Orthorhombic La3NiMnO8 from first principles

The starting structure is that of La3PbVO8 (Cmcm), with Pb replaced by Mn, and V replaced by Ni.

Method
VASP relaxed the atoms and the lattice in PBE+U, with PBE PAW potentials (O, Mn_pv, Ni_pv, La), a 520 eV cutoff, Gaussian smearing of 0.05 eV, U = 3.9 eV on Mn d, U = 6.2 eV on Ni d and 4×4×3 k-points along the computed cell's own vectors. r2SCAN was run once at that geometry, with no U, from the same starting spins. The spins are collinear and spin–orbit coupling is left out, so no moment has an orbital part. An atom's moment is the part within a sphere round it, so the atoms' moments needn't add up to the cell's. In a test, such moments on V to Ni lay typically 0.2 to 0.4 μB from measured ordered moments. In a test, a search of spin orders like the one below ended with antiparallel spins for three in four known antiferromagnets, and with parallel ones for seven in eight ferromagnets.

Computing times, on virtual CPUs of a shared Intel Xeon server
Method | k-points | Work | Runs | Total CPU time
PBE+U (VASP) | 4×4×3 | 1 cell of 26 atoms, relaxed | 17 | 19 h
r2SCAN (VASP) | 4×4×3 | 1 cell of 26 atoms, fixed geometry | 1 | 3.9 h
A total includes any relaxation, mostly from another method's geometry, and further runs for band edges, spin states, other properties or references, whose cells and meshes can differ.

A machine-learned potential finds that the relaxed structure, once disturbed, distorts and gains about 33 meV per atom or more. The atoms moved far, or the cell changed much in shape, as it relaxed. So its bonds may not be those of the starting structure. The PBE+U formation energy is against the pure elements, each relaxed by the same method but with no U on Mn or Ni. It includes the fitted corrections of Wang et al. (2021) that the Materials Project uses: −0.687 eV for each O, −1.668 eV for each Mn and −2.541 eV for each Ni. In a test on known compounds, such values lay typically 0.05 eV per atom from measured enthalpies, and over 0.18 in one case of ten. It doesn't show whether the crystal is stable against other compounds.

Structure
The crystal is orthorhombic, Cmcm (No. 63), with a = 5.950 Å, b = 17.593 Å, c = 7.515 Å. These and the sites are of the conventional cell, and the computed one has 26 atoms.

Element | Site | Position | Spin moment in PBE+U (μB) | Spin moment in r2SCAN (μB)
O | 8f | 0, 0.2597, 0.0484 | −0.04 | 0.00
O | 8e | 0.2405, 0, 0 | 0.00 | 0.00
O | 8g | 0.2334, 0.3648, 1/4 | −0.01 | 0.03
O | 8g | 0.2563, 0.1274, 1/4 | −0.04 | −0.08
Mn | 4c | 0, 0.3058, 1/4 | 1.97 | 1.75
Ni | 4c | 0, 0.6977, 1/4 | −1.76 | −1.62
La | 4c | 0, 0.5106, 1/4 | 0.00 | 0.00
La | 8f | 0, 0.1091, 0.0093 | 0.00 | 0.00

Results
Property | Method and value
Net spin moment of the 26-atom cell | PBE+U gives 0.00 μB, r2SCAN gives 0.00 μB
Formation energy | PBE+U gives −2.792 eV/atom
Volume | PBE+U gives 15.13 Å³ per atom

In PBE+U the state given has antiparallel spins that cancel, and a gap at the computed k-points. Its spins started with sizes of 5 μB on Mn and 1 μB on Ni. The crystal was first relaxed from a start with parallel spins, and two other patterns of signs were then tried at that geometry. The lower lay 3 meV per atom of Mn or Ni below the first state, so it was relaxed in its turn and is the one given. The first had parallel spins, with a net moment of 8.00 μB for this cell. So small a difference leaves the true order open. The relaxation kept the symmetry of the atoms and their starting spins. Any distortions of under 0.02 Å were then averaged out.